Relaxed structures: Ag3Cu3Al

In Ag3Cu3Al, every Cu atom was replaced by Co or Ni. Each began in the structure of Ag3Cu3Al, and the atoms and the lattice relaxed within its symmetry.

Ag3Co3Al (R3m), spin-polarized, relaxed in r2SCAN (VASP) (doubtful):
{"group": "R3m", "cell": {"a": 2.736, "c": 46.319}, "sites": [["Ag", "3a", 0, 0, 0.1415], ["Ag", "3a", 0, 0, 0.7107], ["Ag", "3a", 0, 0, 0.8624], ["Al", "3a", 0, 0, 0.2864], ["Co", "3a", 0, 0, 0.4262], ["Co", "3a", 0, 0, 0.5775], ["Co", "3a", 0, 0, 0.9952]]}

Ag3Ni3Al (R3m), held on the lattice of Ag3Cu3Al, spin-polarized, relaxed in PBEsol (VASP):
{"group": "R3m", "cell": {"a": 2.773, "c": 45.11}, "sites": [["Ag", "3a", 0, 0, 0.1405], ["Ag", "3a", 0, 0, 0.711], ["Ag", "3a", 0, 0, 0.8625], ["Al", "3a", 0, 0, 0.2867], ["Ni", "3a", 0, 0, 0.4257], ["Ni", "3a", 0, 0, 0.5787], ["Ni", "3a", 0, 0, 0.9948]]}

Ag3Ni3Al (R3m), held on the lattice of Ag3Cu3Al, spin-polarized, relaxed in r2SCAN (VASP):
{"group": "R3m", "cell": {"a": 2.791, "c": 45.547}, "sites": [["Ag", "3a", 0, 0, 0.1404], ["Ag", "3a", 0, 0, 0.7106], ["Ag", "3a", 0, 0, 0.8631], ["Al", "3a", 0, 0, 0.2868], ["Ni", "3a", 0, 0, 0.4255], ["Ni", "3a", 0, 0, 0.5794], ["Ni", "3a", 0, 0, 0.9943]]}
